Relaxed structures: HfZr2N3

In HfZr2N3, one N atom in 18 (site 4 of 4) was replaced by C or O. All runs used one cell of 36 atoms, in which the atoms and the lattice relaxed.

HfZr2N3 (P-3m1), relaxed in PBE (VASP):
{"group": "P-3m1", "cell": {"a": 3.178, "c": 16.443}, "sites": [["Hf", "2d", "1/3", "2/3", 0.0826], ["N", "1a", 0, 0, 0], ["N", "1b", 0, 0, 0.5], ["N", "2c", 0, 0, 0.164], ["N", "2c", 0, 0, 0.3323], ["Zr", "2d", "1/3", "2/3", 0.4164], ["Zr", "2d", "1/3", "2/3", 0.751]]}

C substituting for N (site 4 of 4) in HfZr2N3 (P-3m1), 1 in 18, relaxed in PBE (VASP):
{"group": "P-31m", "cell": {"a": 5.512, "c": 16.462}, "sites": [["C", "1b", 0, 0, 0.5], ["Hf", "6k", 0, 0.3334, 0.083], ["N", "1a", 0, 0, 0], ["N", "2c", "1/3", "2/3", 0], ["N", "2d", "1/3", "2/3", 0.5], ["N", "2e", 0, 0, 0.1634], ["N", "2e", 0, 0, 0.3309], ["N", "4h", "1/3", "2/3", 0.1637], ["N", "4h", "1/3", "2/3", 0.3314], ["Zr", "6k", 0, 0.3331, 0.7514], ["Zr", "6k", 0, 0.3342, 0.4172]]}

O substituting for N (site 4 of 4) in HfZr2N3 (P-3m1), 1 in 18, relaxed in PBE (VASP):
{"group": "P-31m", "cell": {"a": 5.504, "c": 16.445}, "sites": [["Hf", "6k", 0, 0.3334, 0.0824], ["N", "1a", 0, 0, 0], ["N", "2c", "1/3", "2/3", 0], ["N", "2d", "1/3", "2/3", 0.5], ["N", "2e", 0, 0, 0.1641], ["N", "2e", 0, 0, 0.3337], ["N", "4h", "1/3", "2/3", 0.1639], ["N", "4h", "1/3", "2/3", 0.3321], ["O", "1b", 0, 0, 0.5], ["Zr", "6k", 0, 0.333, 0.7515], ["Zr", "6k", 0, 0.3377, 0.4147]]}
